Computed properties of Mo2Pd10Cu3Ag (Amm2)

This crystal was modelled from VPd5Ag2 (I4/mmm) by replacing V by Mo, then replacing 75% of the Ag by Cu in an ordered pattern.

Method
r2SCAN: meta-GGA DFT (our DFT code), gave the structure
HSE06: hybrid DFT (our DFT code), at the r2SCAN geometry
PBEsol: plane-wave DFT (our DFT code), relaxed for itself
MACE-MPA-0: machine-learned potential, relaxed for itself

Computing times, on virtual CPUs of a shared AMD EPYC server
Method | k-points | One run
r2SCAN (our DFT code) | 5×6×6 | 3.3 min on 1 CPU
r2SCAN (VASP) | 5×6×6 | not given
PBEsol (our DFT code) | 5×6×6 | 2.7 min on 1 CPU
r2SCAN+SOC (our DFT code) | 5×6×6 | 2.4 min on 6 CPUs
HSE06 (our DFT code) | 5×6×6 | 90 s on 16 CPUs
MACE-MPA-0 | n/a | under 1 s on 1 CPU
One run is the wall time to compute the 16-atom cell from scratch, at fixed geometry with those k-points, plus any analysis of its bands, orbitals and charges, which differs between methods.

HSE06 tends to make a metal's bands too wide and its moments too large, so a GGA is often nearer to measurement. The density of states is a broadened average over interpolated bands, and can be 20% or more from the value at the Fermi level itself. The k-mesh alone can make changes of about 3% in the density of states, so its trend here is hardly resolved.

Structure
The crystal is orthorhombic, Amm2 (No. 38), with a = 5.541 Å, b = 5.547 Å, c = 15.033 Å. Its sites are Mo 2a (0, 0, 0.9987), 2b (1/2, 0, 0.5014); Pd 2a (0, 0, 0.5010), 2b (1/2, 0, 0.9993), 8f (0.247, 0.246, 0.3742), 8f (0.246, 0.246, 0.1260); Cu 2a (0, 0, 0.7475), 2b (1/2, 0, 0.2473), 2a (0, 0, 0.2526); Ag 2b (1/2, 0, 0.7511).

Stability
At 0 K, MACE-MPA-0 finds no imaginary vibration in a supercell of 64 atoms. Its r2SCAN energy of mixing from MoPd5Ag2 and MoPd5Cu2 in the I4/mmm structure is +17 meV/atom.

Properties
Property | r2SCAN | HSE06 | PBEsol | MACE-MPA-0
Formation energy (eV/atom) | −0.045 | n/a | −0.068 | −0.071
Volume per atom (Å³) | 14.44 | n/a | 14.15 | 14.88
Bulk modulus (GPa) | n/a | n/a | n/a | 164
Density of states within 0.4 eV of E_F (states/eV per atom) | 0.71 | 0.50 | 0.77 | n/a

It has no band gap in r2SCAN, and the states at the Fermi level are mainly Mo d and Pd d. It has none in HSE06 either.